Relaxed structures: Ni

In pure Ni, one Ni atom in 27 was replaced by Al, Cr or Zn. All runs used one cell of 27 atoms, in which the atoms and the lattice relaxed.

Al substituting for Ni in Ni (Fm-3m), 1 in 27, spin-polarized, relaxed in PBEsol (VASP):
{"group": "Fm-3m", "cell": {"a": 10.412}, "sites": [["Al", "4a", 0, 0, 0], ["Ni", "24e", 0, 0, 0.3331], ["Ni", "32f", 0.1668, 0.1668, 0.3332], ["Ni", "48h", 0, 0.1672, 0.1672]]}

Zn substituting for Ni in Ni (Fm-3m), 1 in 27, spin-polarized, relaxed in PBEsol (VASP):
{"group": "Fm-3m", "cell": {"a": 10.414}, "sites": [["Ni", "24e", 0, 0, 0.333], ["Ni", "32f", 0.1668, 0.1668, 0.3332], ["Ni", "48h", 0, 0.1676, 0.1676], ["Zn", "4a", 0, 0, 0]]}
